Relaxed structures: AlN

The outermost plane of Al on both faces of a (001) film of AlN was replaced by Sc, Ga or In. The film has 8 atoms in its cell. They relaxed, at the in-plane lattice that an earlier step gave it.

A (001) film of AlN, about 8 Å thick, relaxed in r2SCAN (VASP):
8
Lattice="2.8522 0 0 0 2.8522 0 0 0 19.0675" pbc="T T F"
Al 0 0 6.535
N 1.426 1.426 6.463
N 0 0 8.529
Al 1.426 1.426 8.516
N 1.426 1.426 10.538
Al 0 0 10.552
Al 1.426 1.426 12.532
N 0 0 12.605

A (001) film of AlN, about 8 Å thick, with Sc for the outermost Al, relaxed in r2SCAN (VASP):
8
Lattice="2.8522 0 0 0 2.8522 0 0 0 19.1408" pbc="T T F"
Sc 0 0 6.351
N 1.426 1.426 6.411
Al 1.426 1.426 8.549
N 0 0 8.569
Al 0 0 10.592
N 1.426 1.426 10.572
N 0 0 12.73
Sc 1.426 1.426 12.789

A (001) film of AlN, about 8 Å thick, with Ga for the outermost Al, relaxed in r2SCAN (VASP):
8
Lattice="2.8522 0 0 0 2.8522 0 0 0 19.1408" pbc="T T F"
N 1.426 1.426 6.441
Ga 0 0 6.46
Al 1.426 1.426 8.542
N 0 0 8.565
Al 0 0 10.599
N 1.426 1.426 10.575
N 0 0 12.7
Ga 1.426 1.426 12.681

A (001) film of AlN, about 8 Å thick, with In for the outermost Al, relaxed in r2SCAN (VASP):
8
Lattice="2.8522 0 0 0 2.8522 0 0 0 19.1408" pbc="T T F"
In 0 0 6.133
N 1.426 1.426 6.304
N 0 0 8.557
Al 1.426 1.426 8.56
Al 0 0 10.581
N 1.426 1.426 10.584
N 0 0 12.837
In 1.426 1.426 13.008
